Triclinic EuCa2Ge3O9 from first principles

The starting structure is that of CaSiO3 (P-1), with the Ca on one of its sites replaced by Eu, and Si replaced by Ge.

VASP relaxed the atoms and the lattice in PBE+U, with PBE PAW potentials (O, Ca_pv, Ge_d, Eu), a 520 eV cutoff, Gaussian smearing of 0.05 eV, U = 6 eV on Eu f and 3×3×3 k-points along the computed cell's own vectors. The spins are collinear and spin–orbit coupling is left out, so no moment has an orbital part. An atom's moment is the part within a sphere round it, so the atoms' moments needn't add up to the cell's. In a test, a search of spin orders like the one below ended with antiparallel spins for three in four known antiferromagnets, and with parallel ones for seven in eight ferromagnets.

Computing times, on virtual CPUs of a shared Intel Xeon server
Method | k-points | Work | Runs | Total CPU time
PBE+U (VASP) | 3×3×3 | 1 cell of 30 atoms, relaxed | 5 | 7.3 h
A total includes any relaxation, mostly from another method's geometry, and further runs for band edges, spin states, other properties or references, whose cells and meshes can differ.

The PBE+U formation energy is against the pure elements, each relaxed by the same method. It includes the fitted corrections of Wang et al. (2021) that the Materials Project uses: −0.687 eV for each O. In a test on known compounds, such values lay typically 0.05 eV per atom from measured enthalpies, and over 0.18 in one case of ten. It doesn't show whether the crystal is stable against other compounds.

The crystal is triclinic (P-1). Its 30-atom cell in JSON:
{"lattice_angstrom": [[7.4434, -0.0499, 0.0246], [-0.0582, 7.7082, 0.007], [-0.7276, -1.9227, 8.0737]], "species": ["O", "O", "O", "O", "O", "O", "O", "O", "O", "O", "O", "O", "O", "O", "O", "O", "O", "O", "Ca", "Ca", "Ca", "Ca", "Ge", "Ge", "Ge", "Ge", "Ge", "Ge", "Eu", "Eu"], "fractional": [[0.0759, 0.4964, 0.2695], [0.9241, 0.5036, 0.7305], [0.0874, 0.8699, 0.2776], [0.9126, 0.1301, 0.7224], [0.2412, 0.1734, 0.2222], [0.7588, 0.8266, 0.7778], [0.819, 0.7152, 0.4052], [0.181, 0.2848, 0.5948], [0.2754, 0.8455, 0.9764], [0.7246, 0.1545, 0.0236], [0.2713, 0.3793, 0.9737], [0.7287, 0.6207, 0.0263], [0.5304, 0.5266, 0.6871], [0.4696, 0.4734, 0.3129], [0.5254, 0.0689, 0.6815], [0.4746, 0.9311, 0.3185], [0.7861, 0.2443, 0.4199], [0.2139, 0.7557, 0.5801], [0.5322, 0.7489, 0.5107], [0.4678, 0.2511, 0.4893], [0.7533, 0.4312, 0.2035], [0.2467, 0.5688, 0.7965], [0.0548, 0.7136, 0.4086], [0.9452, 0.2864, 0.5914], [0.2798, 0.9388, 0.1872], [0.7202, 0.0612, 0.8128], [0.2733, 0.3917, 0.1832], [0.7267, 0.6083, 0.8168], [0.7658, 0.9329, 0.1995], [0.2342, 0.0671, 0.8005]]}

Spin moments in μB, in the same order of atoms:
PBE+U: 0.00 0.00 −0.01 −0.01 0.00 0.00 0.00 0.00 −0.01 −0.01 −0.01 −0.01 0.00 0.00 −0.01 −0.01 0.00 0.00 0.00 0.00 0.00 0.00 0.00 0.00 0.00 0.00 0.00 0.00 6.73 6.73

Net spin moment of the 30-atom cell: PBE+U gives 14.00 μB
Formation energy: PBE+U gives −2.732 eV/atom
Volume: PBE+U gives 15.45 Å³ per atom

In PBE+U the state given has parallel spins, and a gap at the computed k-points. Its spins started with sizes of 7 μB on Eu. The crystal was first relaxed from a start with parallel spins, and one other pattern of signs was then tried at that geometry. The first state is the one given. The other had antiparallel spins that cancel, and lay within 1 meV per atom of Eu of it, above or below. So small a difference leaves the true order open. The relaxation kept the symmetry of the atoms and their starting spins. Any distortions of under 0.02 Å were then averaged out.